Ti3Co4 (I4/mmm)

Ti3Co4 was derived from Ti3Cu4 (I4/mmm) by replacing Cu by Co.

Method
r2SCAN: meta-GGA DFT (VASP), gave the structure
PBEsol: plane-wave DFT (Quantum ESPRESSO), relaxed for itself
PBEsol+SOC: plane-wave DFT (VASP), at the r2SCAN geometry
SevenNet-l3i5: machine-learned potential, relaxed for itself

Computing times, on virtual CPUs of a shared AMD EPYC server
Method | k-points | One run
r2SCAN (VASP) | 11×11×11 | not given
PBEsol (Quantum ESPRESSO) | 11×11×11 | 3.7 min on 16 CPUs
PBEsol+SOC (VASP) | 11×11×11 | not given
LAK (VASP) | 11×11×11 | not given
SevenNet-l3i5 | n/a | under 1 s on 1 CPU
One run is the wall time to compute the 7-atom cell from scratch, at fixed geometry with those k-points, plus any analysis of its bands, orbitals and charges, which differs between methods.

r2SCAN tends to overstate a metal's moments. The density of states is a broadened average over interpolated bands, and can be 20% or more from the value at the Fermi level itself. The spins were started parallel, and another order may lie lower.

Structure
Tetragonal, I4/mmm (No. 139), with a = 2.998 Å, c = 20.632 Å
Ti 4e (0, 0, 0.2941), 2a (0, 0, 0)
Co 4e (0, 0, 0.4296), 4e (0, 0, 0.1357)

Stability
At 0 K, BEEF-vdW in the program VASP finds no imaginary vibration at the zone centre.

Properties
Property | r2SCAN | PBEsol | PBEsol+SOC | SevenNet-l3i5
Formation energy (eV/atom) | −0.240 | −0.155 | n/a | −0.283
Spin moment per atom (μB) | 0.72 | 0.68 | 0.71 | n/a
Volume per atom (Å³) | 13.25 | 12.57 | n/a | 12.86
Bulk modulus (GPa) | n/a | n/a | n/a | 225
Density of states at E_F (states/eV per atom) | 0.57 | 1.21 | 1.24 | n/a
Highest phonon at Γ (cm⁻¹) | n/a | n/a | n/a | 275

It has no band gap in r2SCAN, and the states at the Fermi level are mainly Co d and Ti d. In VASP, PBEsol gives a spin moment per atom of 0.62 μB (while in Quantum ESPRESSO it gives 0.68 μB). The force field EAM disagrees on the bulk modulus, giving 139 GPa.